Relaxed structures: K3ReH6

In K3ReH6, one K atom in 12 (6-fold site) was replaced by Rb, Sr or Ba. All runs used one cell of 40 atoms, in which the atoms and the lattice relaxed.

K3ReH6 (Fm-3m), spin-polarized, relaxed in r2SCAN (VASP):
{"group": "Fm-3m", "cell": {"a": 8.531}, "sites": [["H", "24e", 0, 0, 0.2925], ["K", "4a", 0, 0, 0], ["K", "8c", 0.25, 0.25, 0.25], ["Re", "4b", 0, 0, 0.5]]}

K3ReH6 (Fm-3m), spin-polarized, relaxed in PBEsol (VASP):
{"group": "Fm-3m", "cell": {"a": 8.48}, "sites": [["H", "24e", 0, 0, 0.2912], ["K", "4a", 0, 0, 0], ["K", "8c", 0.25, 0.25, 0.25], ["Re", "4b", 0, 0, 0.5]]}

K3ReH6 (Fm-3m), spin-polarized, relaxed in MS-PBEl (VASP):
{"group": "Fm-3m", "cell": {"a": 8.691}, "sites": [["H", "24e", 0, 0, 0.2955], ["K", "4a", 0, 0, 0], ["K", "8c", 0.25, 0.25, 0.25], ["Re", "4b", 0, 0, 0.5]]}

Rb substituting for K (6-fold site) in K3ReH6 (Fm-3m), 1 in 12, spin-polarized, relaxed in r2SCAN (VASP):
{"group": "Pm-3m", "cell": {"a": 8.581}, "sites": [["H", "6e", 0, 0, 0.2957], ["H", "6f", 0.2934, 0.5, 0.5], ["H", "12h", 0, 0.207, 0.5], ["K", "3c", 0, 0.5, 0.5], ["K", "8g", 0.2485, 0.2485, 0.2485], ["Rb", "1a", 0, 0, 0], ["Re", "1b", 0.5, 0.5, 0.5], ["Re", "3d", 0, 0, 0.5]]}

Rb substituting for K (6-fold site) in K3ReH6 (Fm-3m), 1 in 12, spin-polarized, relaxed in PBEsol (VASP):
{"group": "Pm-3m", "cell": {"a": 8.527}, "sites": [["H", "6e", 0, 0, 0.2938], ["H", "6f", 0.2921, 0.5, 0.5], ["H", "12h", 0, 0.208, 0.5], ["K", "3c", 0, 0.5, 0.5], ["K", "8g", 0.2507, 0.2507, 0.2507], ["Rb", "1a", 0, 0, 0], ["Re", "1b", 0.5, 0.5, 0.5], ["Re", "3d", 0, 0, 0.5]]}

Rb substituting for K (6-fold site) in K3ReH6 (Fm-3m), 1 in 12, spin-polarized, relaxed in MS-PBEl (VASP):
{"group": "Pm-3m", "cell": {"a": 8.741}, "sites": [["H", "6e", 0, 0, 0.2984], ["H", "6f", 0.2963, 0.5, 0.5], ["H", "12h", 0, 0.204, 0.5], ["K", "3c", 0, 0.5, 0.5], ["K", "8g", 0.2488, 0.2488, 0.2488], ["Rb", "1a", 0, 0, 0], ["Re", "1b", 0.5, 0.5, 0.5], ["Re", "3d", 0, 0, 0.5]]}

Sr substituting for K (6-fold site) in K3ReH6 (Fm-3m), 1 in 12, spin-polarized, relaxed in r2SCAN (VASP):
{"group": "Pm-3m", "cell": {"a": 8.464}, "sites": [["H", "6e", 0, 0, 0.2885], ["H", "6f", 0.2914, 0.5, 0.5], ["H", "12h", 0, 0.2092, 0.5], ["K", "3c", 0, 0.5, 0.5], ["K", "8g", 0.2544, 0.2544, 0.2544], ["Re", "1b", 0.5, 0.5, 0.5], ["Re", "3d", 0, 0, 0.5], ["Sr", "1a", 0, 0, 0]]}

Sr substituting for K (6-fold site) in K3ReH6 (Fm-3m), 1 in 12, spin-polarized, relaxed in PBEsol (VASP):
{"group": "Pm-3m", "cell": {"a": 8.412}, "sites": [["H", "6e", 0, 0, 0.2877], ["H", "6f", 0.2899, 0.5, 0.5], ["H", "12h", 0, 0.2102, 0.5], ["K", "3c", 0, 0.5, 0.5], ["K", "8g", 0.2556, 0.2556, 0.2556], ["Re", "1b", 0.5, 0.5, 0.5], ["Re", "3d", 0, 0, 0.5], ["Sr", "1a", 0, 0, 0]]}
